Relaxed structures: Ba2Au3Si

One point defect at a time was put into Ba2Au3Si: Si vacancy; Au vacancy (next to 2 Si); O interstitial. The perfect cell has 24 atoms. Its lattice was held, and the atoms relaxed.

Ba2Au3Si (Pmm2), relaxed in r2SCAN+rVV10:
{"group": "Pmm2", "cell": {"a": 4.489, "b": 4.575, "c": 7.964}, "sites": [["Au", "1c", 0.5, 0, 0.3335], ["Au", "1c", 0.5, 0, 0.6928], ["Au", "1d", 0.5, 0.5, 0.1226], ["Ba", "1a", 0, 0, 0.0022], ["Ba", "1b", 0, 0.5, 0.4918], ["Si", "1d", 0.5, 0.5, 0.8078]]}

A neutral Si vacancy in Ba2Au3Si (Pmm2), 24-atom cell, relaxed in r2SCAN:
{"group": "Fmm2", "cell": {"a": 9.184, "b": 18.197, "c": 16.008}, "sites": [["Au", "4a", 0, 0, 0.0527], ["Au", "4a", 0, 0, 0.5577], ["Au", "8b", 0.25, 0.25, 0.2796], ["Au", "8b", 0.25, 0.25, 0.46], ["Au", "8c", 0, 0.2496, 0.5644], ["Au", "8d", 0.2205, 0, 0.7881], ["Au", "8d", 0.2399, 0, 0.4572], ["Ba", "8c", 0, 0.1257, 0.3791], ["Ba", "8c", 0, 0.1309, 0.8786], ["Ba", "16e", 0.2485, 0.1247, 0.1267], ["Si", "4a", 0, 0, 0.7061], ["Si", "8c", 0, 0.2408, 0.2203]]}

A neutral Si vacancy in Ba2Au3Si (Pmm2), 24-atom cell, relaxed in PBEsol:
{"group": "Fmm2", "cell": {"a": 9.092, "b": 17.808, "c": 15.82}, "sites": [["Au", "4a", 0, 0, 0.0542], ["Au", "4a", 0, 0, 0.5568], ["Au", "8b", 0.25, 0.25, 0.2807], ["Au", "8b", 0.25, 0.25, 0.4597], ["Au", "8c", 0, 0.2491, 0.5633], ["Au", "8d", 0.2246, 0, 0.7874], ["Au", "8d", 0.2424, 0, 0.4577], ["Ba", "8c", 0, 0.1252, 0.3788], ["Ba", "8c", 0, 0.129, 0.88], ["Ba", "16e", 0.2481, 0.1244, 0.1263], ["Si", "4a", 0, 0, 0.7067], ["Si", "8c", 0, 0.2435, 0.2199]]}

A neutral Si vacancy in Ba2Au3Si (Pmm2), 24-atom cell, relaxed in r2SCAN+rVV10:
{"group": "Fmm2", "cell": {"a": 9.15, "b": 17.956, "c": 15.927}, "sites": [["Au", "4a", 0, 0, 0.0542], ["Au", "4a", 0, 0, 0.5575], ["Au", "8b", 0.25, 0.25, 0.28], ["Au", "8b", 0.25, 0.25, 0.4597], ["Au", "8c", 0, 0.2491, 0.5636], ["Au", "8d", 0.2237, 0, 0.7876], ["Au", "8d", 0.2414, 0, 0.4576], ["Ba", "8c", 0, 0.125, 0.3788], ["Ba", "8c", 0, 0.1298, 0.8793], ["Ba", "16e", 0.2482, 0.1246, 0.1264], ["Si", "4a", 0, 0, 0.7068], ["Si", "8c", 0, 0.2416, 0.2202]]}

A neutral Au vacancy (next to 2 Si) in Ba2Au3Si (Pmm2), 24-atom cell, relaxed in r2SCAN:
{"group": "Fmm2", "cell": {"a": 9.184, "b": 18.197, "c": 16.008}, "sites": [["Au", "4a", 0, 0, 0.0264], ["Au", "4a", 0, 0, 0.2038], ["Au", "4a", 0, 0, 0.7125], ["Au", "8b", 0.25, 0.25, 0.315], ["Au", "8c", 0, 0.2477, 0.2093], ["Au", "8c", 0, 0.2489, 0.5297], ["Au", "8d", 0.2419, 0, 0.3121], ["Ba", "8c", 0, 0.122, 0.3808], ["Ba", "8c", 0, 0.1276, 0.8718], ["Ba", "16e", 0.25, 0.1248, 0.1283], ["Si", "8b", 0.25, 0.25, 0.4721], ["Si", "8d", 0.2421, 0, 0.9659]]}

A neutral Au vacancy (next to 2 Si) in Ba2Au3Si (Pmm2), 24-atom cell, relaxed in PBEsol:
{"group": "Fmm2", "cell": {"a": 9.092, "b": 17.808, "c": 15.82}, "sites": [["Au", "4a", 0, 0, 0.0278], ["Au", "4a", 0, 0, 0.2041], ["Au", "4a", 0, 0, 0.7119], ["Au", "8b", 0.25, 0.25, 0.3138], ["Au", "8c", 0, 0.2474, 0.2094], ["Au", "8c", 0, 0.2493, 0.531], ["Au", "8d", 0.2428, 0, 0.311], ["Ba", "8c", 0, 0.1222, 0.3802], ["Ba", "8c", 0, 0.1271, 0.8711], ["Ba", "16e", 0.2493, 0.1248, 0.6293], ["Si", "8b", 0.25, 0.25, 0.4713], ["Si", "8d", 0.2436, 0, 0.9661]]}

A neutral Au vacancy (next to 2 Si) in Ba2Au3Si (Pmm2), 24-atom cell, relaxed in r2SCAN+rVV10:
{"group": "Fmm2", "cell": {"a": 9.15, "b": 17.956, "c": 15.927}, "sites": [["Au", "4a", 0, 0, 0.0268], ["Au", "4a", 0, 0, 0.204], ["Au", "4a", 0, 0, 0.7117], ["Au", "8b", 0.25, 0.25, 0.3143], ["Au", "8c", 0, 0.2473, 0.2093], ["Au", "8c", 0, 0.2492, 0.5302], ["Au", "8d", 0.2426, 0, 0.3115], ["Ba", "8c", 0, 0.122, 0.3805], ["Ba", "8c", 0, 0.1273, 0.8713], ["Ba", "16e", 0.2494, 0.1247, 0.629], ["Si", "8b", 0.25, 0.25, 0.4719], ["Si", "8d", 0.243, 0, 0.9663]]}

A neutral O interstitial in Ba2Au3Si (Pmm2), 24-atom cell, relaxed in r2SCAN:
25
Lattice="0 9.1839 0 0 -4.5919 -8.004 -9.0987 4.5919 0" pbc="T T T"
Ba -4.475 0.179 -7.818
Ba -4.475 4.413 -7.818
Au -2.404 -2.296 -7.109
Au -6.62 6.888 -7.141
Au -2.061 2.296 -7.004
Au -6.781 2.296 -6.884
Au -2.094 -0.091 -5.331
Au -6.87 4.73 -5.3
Au -2.094 4.683 -5.331
Au -6.87 9.046 -5.3
Ba -4.458 2.296 -4.416
Ba -4.479 6.888 -4.097
Ba -8.908 2.296 -4.006
Ba -0.087 2.296 -3.961
Au -6.422 4.576 -2.462
Au -6.422 9.2 -2.462
Au -2.484 0.018 -2.45
Au -2.484 4.574 -2.45
Si -5.887 2.296 -1.53
Si -3.125 2.296 -1.529
Si -6.884 6.888 -1.547
Si -2.091 6.888 -1.538
O -8.566 6.888 -1.442
Ba -9.034 4.672 -0.116
Ba -9.034 9.104 -0.116

A neutral O interstitial in Ba2Au3Si (Pmm2), 24-atom cell, relaxed in PBEsol:
25
Lattice="0 9.0922 0 0 -4.5461 -7.9102 -8.9041 4.5461 0" pbc="T T T"
Ba -4.378 0.176 -7.706
Ba -4.378 4.37 -7.706
Au -2.337 -2.273 -7.007
Au -6.501 6.819 -7.035
Au -2.003 2.273 -6.911
Au -6.645 2.273 -6.8
Au -2.034 -0.081 -5.267
Au -2.034 4.627 -5.267
Au -6.73 4.665 -5.239
Au -6.73 8.974 -5.239
Ba -4.36 2.273 -4.366
Ba -4.385 6.819 -4.079
Ba -8.721 2.273 -3.951
Ba -0.065 2.273 -3.921
Au -6.261 4.527 -2.45
Au -6.261 9.111 -2.45
Au -2.454 0.018 -2.443
Au -2.454 4.528 -2.443
Si -5.757 2.273 -1.497
Si -3.067 2.273 -1.499
Si -6.708 6.819 -1.51
Si -2.088 6.819 -1.518
O -8.401 6.819 -1.43
Ba -8.841 4.622 -0.13
Ba -8.841 9.016 -0.13

A neutral O interstitial in Ba2Au3Si (Pmm2), 24-atom cell, relaxed in r2SCAN+rVV10:
25
Lattice="0 9.1503 0 0 -4.5751 -7.9635 -8.9779 4.5751 0" pbc="T T T"
Ba -4.415 0.18 -7.764
Ba -4.415 4.395 -7.764
Au -2.356 -2.288 -7.067
Au -6.551 6.863 -7.095
Au -2.023 2.288 -6.957
Au -6.701 2.288 -6.844
Au -2.055 -0.091 -5.302
Au -6.786 4.709 -5.274
Au -2.055 4.666 -5.302
Au -6.786 9.016 -5.274
Ba -4.399 2.288 -4.406
Ba -4.417 6.863 -4.096
Ba -8.783 2.288 -3.974
Ba -0.082 2.288 -3.943
Au -6.33 4.559 -2.458
Au -6.33 9.166 -2.458
Au -2.458 0.019 -2.447
Au -2.458 4.556 -2.447
Si -5.814 2.288 -1.52
Si -3.085 2.288 -1.521
Si -6.78 6.863 -1.536
Si -2.081 6.863 -1.53
O -8.462 6.863 -1.433
Ba -8.913 4.649 -0.121
Ba -8.913 9.077 -0.121
